Relaxed structures: ScInN2

In ScInN2 at 3 GPa, every Sc atom was replaced by Al, Ga or Y. Each began in the structure of ScInN2, and the atoms and the lattice relaxed at 3 GPa within its symmetry.

AlInN2 (P4/mmm), at 3 GPa, relaxed in PBE (Quantum ESPRESSO):
{"group": "P4/mmm", "cell": {"a": 3.133, "c": 4.427}, "sites": [["Al", "1d", 0.5, 0.5, 0.5], ["In", "1a", 0, 0, 0], ["N", "1b", 0, 0, 0.5], ["N", "1c", 0.5, 0.5, 0]]}

GaInN2 (P4/mmm), at 3 GPa, relaxed in PBE (Quantum ESPRESSO):
{"group": "P4/mmm", "cell": {"a": 3.186, "c": 4.496}, "sites": [["Ga", "1d", 0.5, 0.5, 0.5], ["In", "1a", 0, 0, 0], ["N", "1b", 0, 0, 0.5], ["N", "1c", 0.5, 0.5, 0]]}

YInN2 (P4/mmm), at 3 GPa, relaxed in PBE (Quantum ESPRESSO):
{"group": "P4/mmm", "cell": {"a": 3.391, "c": 4.795}, "sites": [["In", "1a", 0, 0, 0], ["N", "1b", 0, 0, 0.5], ["N", "1c", 0.5, 0.5, 0], ["Y", "1d", 0.5, 0.5, 0.5]]}
